Tetragonal CaTi2In4 from first principles

This crystal was built from CaTi2Ga4 (I4/mmm) by replacing Ga by In.

r2SCAN: meta-GGA DFT (our DFT code), gave the structure
HSE06: hybrid DFT (our DFT code), relaxed for itself
PBEsol: plane-wave DFT (our DFT code), relaxed for itself
PET-OMat-S: machine-learned potential, relaxed for itself

Computing times, on virtual CPUs of a shared AMD EPYC server
Method | k-points | One run
r2SCAN (our DFT code) | 8×8×8 | 46 s on 1 CPU
PBEsol (our DFT code) | 8×8×8 | 38 s on 1 CPU
SCAN+rVV10 (VASP) | 8×8×8 | not given
r2SCAN+SOC (our DFT code) | 8×8×8 | 60 s on 2 CPUs
HSE03 (our DFT code) | 7×7×7 | 32 s on 8 CPUs
HSE06 (our DFT code) | 7×7×7 | 34 s on 8 CPUs
PET-OMat-S | n/a | under 1 s on 1 CPU
PBEsol+DMFT (w2dynamics) | 8×8×8 | not given
One run is the wall time to compute the 7-atom cell from scratch, at fixed geometry with those k-points, plus any analysis of its bands, orbitals and charges, which differs between methods. DMFT's k-points and times are for primitive cells, which can have fewer atoms, and one run covers its bands and all the iterations of its loop.

HSE06 tends to make a metal's bands too wide and its moments too large, so a GGA is often nearer to measurement. The density of states is a broadened average over interpolated bands, and can be 20% or more from the value at the Fermi level itself.

Property | Method and value
Formation energy (eV/atom) | r2SCAN gives −0.341, HSE06 gives −0.280, PBEsol gives −0.293, PET-OMat-S gives −0.241
Volume per atom (Å³) | r2SCAN gives 22.13, HSE06 gives 22.14, PBEsol gives 21.48, PET-OMat-S gives 22.52
Bulk modulus (GPa) | r2SCAN gives 75, HSE06 gives 75, PBEsol gives 77, PET-OMat-S gives 60
Density of states within 0.4 eV of E_F (states/eV per atom) | r2SCAN gives 0.78, HSE06 gives 0.60, PBEsol gives 0.84
Shear modulus (GPa) | r2SCAN gives 44, HSE06 gives 42, PBEsol gives 44, PET-OMat-S gives 31
Debye temperature from elasticity (K) | r2SCAN gives 309, HSE06 gives 304, PBEsol gives 307, PET-OMat-S gives 260

It has no band gap in r2SCAN, and the states at the Fermi level are mainly Ti d and In p. It has none in HSE03 or HSE06 either. Dynamical mean-field theory (PBEsol+DMFT in w2dynamics; U = 3.7 eV and J = 0.57 eV on Ti d) describes the paramagnet at 600 K. Such results depend on U and J. The paramagnet is a Fermi liquid. It has a mass enhancement of 1.3 and no large unscreened d moment.

At 0 K, PBEsol finds no imaginary vibration at the zone centre.

The crystal is tetragonal, I4/mmm (No. 139), with a = 7.402 Å, c = 5.655 Å. Its sites are Ca 2a (0, 0, 0); Ti 4d (0, 1/2, 1/4); In 8h (0.296, 0.296, 0).